Relaxed structures: NaLi5O6

In NaLi5O6, every O atom was replaced by S or Se. Each began in the structure of NaLi5O6, and the atoms and the lattice relaxed within its symmetry.

NaLi5O6 (R32), relaxed in r2SCAN (VASP):
{"group": "R32", "cell": {"a": 5.619, "c": 11.897}, "sites": [["Li", "6c", 0, 0, 0.3287], ["Li", "9e", 0, 0.3079, 0.5], ["Na", "3a", 0, 0, 0], ["O", "18f", 0.0009, 0.6354, 0.0648]]}

NaLi5S6 (R32), unstable to distortion according to a learned potential, relaxed in PBEsol (Quantum ESPRESSO):
{"group": "R32", "cell": {"a": 6.999, "c": 14.758}, "sites": [["Li", "6c", 0, 0, 0.3345], ["Li", "9e", 0, 0.3325, 0.5], ["Na", "3a", 0, 0, 0], ["S", "18f", 0.0062, 0.6455, 0.9262]]}

NaLi5Se6 (R32), relaxed in PBEsol (Quantum ESPRESSO):
{"group": "R32", "cell": {"a": 7.168, "c": 16.093}, "sites": [["Li", "6c", 0, 0, 0.3331], ["Li", "9e", 0, 0.3404, 0.5], ["Na", "3a", 0, 0, 0], ["Se", "18f", 0.0021, 0.6509, 0.0846]]}
